Crystal record: CsKS (R-3m)

CsKS was built from CsRbS (R-3m) by replacing Rb by K.

How was it computed?
Quantum ESPRESSO relaxed the cell in PBEsol, with GBRV 1.5 ultrasoft PBEsol pseudopotentials, cutoffs of 45 Ry for the orbitals and 360 Ry for the density, and Gaussian smearing of 0.02 eV. A copy was also relaxed with the hybrid HSE06 (VASP), the machine-learned potential PET-OMAD-S and r2SCAN (VASP).

Computing times, on virtual CPUs of a shared Intel Xeon server
Method | k-points | One run
PBEsol (Quantum ESPRESSO) | 5×5×5 | 6.5 min on 1 CPU
r2SCAN (VASP) | 5×5×5 | not given
mBEEF (VASP) | 5×5×5 | not given
DSH (VASP) | 3×3×3 | not given
HSE06 (VASP) | 3×3×3 | not given
RPA@r2SCAN (VASP) | n/a | not given
PET-OMAD-S | n/a | under 1 s on 1 CPU
One run is the wall time to compute the 6-atom cell from scratch, at fixed geometry with those k-points, plus any analysis of its bands, orbitals and charges, which differs between methods. One run of DSH (VASP) leaves out the run for its permittivity. Semilocal runs correct the energies, forces and stresses of HSE06 (VASP) for a coarse k-mesh, and a single run's time leaves them out. The RPA's time for a cell covers about twenty starts of its program, on the primitive cell and several k-meshes, which count as one run.

The formation energy's elemental references include the S8 molecule. The HSE06 k-mesh is coarse, which can put its gap about 0.05 eV off.

Where are the atoms?
Trigonal, R-3m (No. 166, hexagonal axes), with a = 5.373 Å, c = 27.096 Å
S 6c (0, 0, 0.2569)
K 6c (0, 0, 0.3721)
Cs 6c (0, 0, 0.1241)

What is known of its stability?
At 0 K, PBEsol finds no imaginary vibration at the zone centre. The RPA's numerical error is about 5 meV per atom in a crystal with a clear gap and 15 in one without, or at times three times that, so it doesn't resolve smaller differences. In RPA@r2SCAN (VASP), at the PBEsol geometry and so with some strain energy, this crystal's formation energy from the elements is −1.287 eV/atom.

What does the calculation predict?
Property | Method and value
Band gap (eV) | PBEsol gives 2.15, HSE06 gives 3.02, r2SCAN gives 2.46
Formation energy (eV/atom) | PBEsol gives −1.072, HSE06 gives −1.091, PET-OMAD-S gives −1.070, r2SCAN gives −1.229
Volume per atom (Å³) | PBEsol gives 37.64, HSE06 gives 39.88, PET-OMAD-S gives 37.91, r2SCAN gives 39.73
Bulk modulus (GPa) | PBEsol gives 17, PET-OMAD-S gives 17
Harmonic-mean electron mass (m_e) | PBEsol gives 0.351, r2SCAN gives 0.371
Harmonic-mean hole mass (m_e) | PBEsol gives 2.98, r2SCAN gives 3.39
Shear modulus (GPa) | PBEsol gives 8, PET-OMAD-S gives 7
Debye temperature from elasticity (K) | PBEsol gives 160, PET-OMAD-S gives 156

In PBEsol the gap is indirect; the valence edge is mainly S p. The hybrid DSH in the program VASP disagrees on the band gap, giving 4.41 eV.